Relaxed structures: Sr2HfZrO6

In Sr2HfZrO6, every Sr atom was replaced by Ca or Ba. Each began in the structure of Sr2HfZrO6, and the atoms and the lattice relaxed within its symmetry.

Sr2HfZrO6 (P4/mmm), unstable to distortion according to a learned potential, relaxed in r2SCAN (our DFT code):
{"group": "P4/mmm", "cell": {"a": 4.132, "c": 8.267}, "sites": [["Hf", "1b", 0, 0, 0.5], ["O", "2e", 0, 0.5, 0.5], ["O", "2f", 0, 0.5, 0], ["O", "2g", 0, 0, 0.2512], ["Sr", "2h", 0.5, 0.5, 0.2511], ["Zr", "1a", 0, 0, 0]]}

Sr2HfZrO6 (P4/mmm), unstable to distortion according to a learned potential, relaxed in LDA (VASP):
{"group": "P4/mmm", "cell": {"a": 4.083, "c": 8.169}, "sites": [["Hf", "1b", 0, 0, 0.5], ["O", "2e", 0, 0.5, 0.5], ["O", "2f", 0, 0.5, 0], ["O", "2g", 0, 0, 0.2517], ["Sr", "2h", 0.5, 0.5, 0.2515], ["Zr", "1a", 0, 0, 0]]}

Ca2HfZrO6 (P4/mmm), unstable to distortion according to a learned potential, relaxed in r2SCAN (our DFT code):
{"group": "P4/mmm", "cell": {"a": 4.097, "c": 8.195}, "sites": [["Ca", "2h", 0.5, 0.5, 0.2515], ["Hf", "1b", 0, 0, 0.5], ["O", "2e", 0, 0.5, 0.5], ["O", "2f", 0, 0.5, 0], ["O", "2g", 0, 0, 0.2512], ["Zr", "1a", 0, 0, 0]]}

Ca2HfZrO6 (P4/mmm), unstable to distortion according to a learned potential, relaxed in LDA (VASP):
{"group": "P4/mmm", "cell": {"a": 4.05, "c": 8.103}, "sites": [["Ca", "2h", 0.5, 0.5, 0.2521], ["Hf", "1b", 0, 0, 0.5], ["O", "2e", 0, 0.5, 0.5], ["O", "2f", 0, 0.5, 0], ["O", "2g", 0, 0, 0.2517], ["Zr", "1a", 0, 0, 0]]}

Ba2HfZrO6 (P4/mmm), relaxed in LDA (VASP):
{"group": "P4/mmm", "cell": {"a": 4.134, "c": 8.27}, "sites": [["Ba", "2h", 0.5, 0.5, 0.2511], ["Hf", "1b", 0, 0, 0.5], ["O", "2e", 0, 0.5, 0.5], ["O", "2f", 0, 0.5, 0], ["O", "2g", 0, 0, 0.2518], ["Zr", "1a", 0, 0, 0]]}

Ba2HfZrO6 (P4/mmm), held on the lattice of Sr2HfZrO6, relaxed in r2SCAN (our DFT code):
{"group": "P4/mmm", "cell": {"a": 4.133, "c": 8.267}, "sites": [["Ba", "2h", 0.5, 0.5, 0.2507], ["Hf", "1b", 0, 0, 0.5], ["O", "2e", 0, 0.5, 0.5], ["O", "2f", 0, 0.5, 0], ["O", "2g", 0, 0, 0.2512], ["Zr", "1a", 0, 0, 0]]}

Ba2HfZrO6 (P4/mmm), held on the lattice of Sr2HfZrO6, relaxed in LDA (VASP):
{"group": "P4/mmm", "cell": {"a": 4.083, "c": 8.169}, "sites": [["Ba", "2h", 0.5, 0.5, 0.2509], ["Hf", "1b", 0, 0, 0.5], ["O", "2e", 0, 0.5, 0.5], ["O", "2f", 0, 0.5, 0], ["O", "2g", 0, 0, 0.2516], ["Zr", "1a", 0, 0, 0]]}
